Computed properties of Cu6InSn (Fm-3m)

Cu6InSn was built from Ag6InSn (Fm-3m; itself made from Ag3In by substitution) by replacing Ag by Cu.

Method
The geometry is from r2SCAN (our DFT code, 500 eV cutoff) under symmetry constraints. Values from PBEsol (our DFT code) follow a separate relaxation.

Computing times, on virtual CPUs of a shared AMD EPYC server
Method | k-points | One run
r2SCAN (our DFT code) | 8×8×8 | 33 s on 1 CPU
PBEsol (our DFT code) | 8×8×8 | 19 s on 1 CPU
MS2 (VASP) | 8×8×8 | not given
HSE06 (our DFT code) | 7×7×7 | 43 s on 8 CPUs
One run is the wall time to compute the 8-atom cell from scratch, at fixed geometry with those k-points, plus any analysis of its bands, orbitals and charges, which differs between methods.

The resistivity is only the part that phonons cause in a perfect, ordered crystal, by the Boltzmann equation with harmonic phonons and no thermal expansion. In tests, half of 74 compounds measured 1.1 to 2 times r2SCAN's value, or 1.2 to 2.1 times PBEsol's, in part from their defects. A quarter measured more, carbides often several times as much, and a few about a third less than was computed.

Structure
data_Cu6InSn
_symmetry_space_group_name_H-M 'Fm-3m'
_symmetry_Int_Tables_number 225
_cell_length_a 7.631
_cell_length_b 7.631
_cell_length_c 7.631
_cell_angle_alpha 90
_cell_angle_beta 90
_cell_angle_gamma 90
loop_
_atom_site_label
_atom_site_fract_x
_atom_site_fract_y
_atom_site_fract_z
Cu1 0 0.25 0.25
In1 0 0 0
Sn1 0 0 0.5

Properties
Property | r2SCAN | PBEsol
Formation energy (eV/atom) | 0.051 | 0.027
Volume per atom (Å³) | 13.89 | 13.69
Resistivity from phonons at 300 K (mean over directions), in μΩ cm | 6.00 | 5.77
Bulk modulus (GPa) | n/a | 133

It has no band gap in r2SCAN. It has none in HSE06 either. GAM in the program VASP disagrees on the volume per atom, giving 14.97 Å³.

Stability
At 0 K, r2SCAN finds no imaginary vibration in a supercell of 64 atoms. In r2SCAN it is unstable against its elements.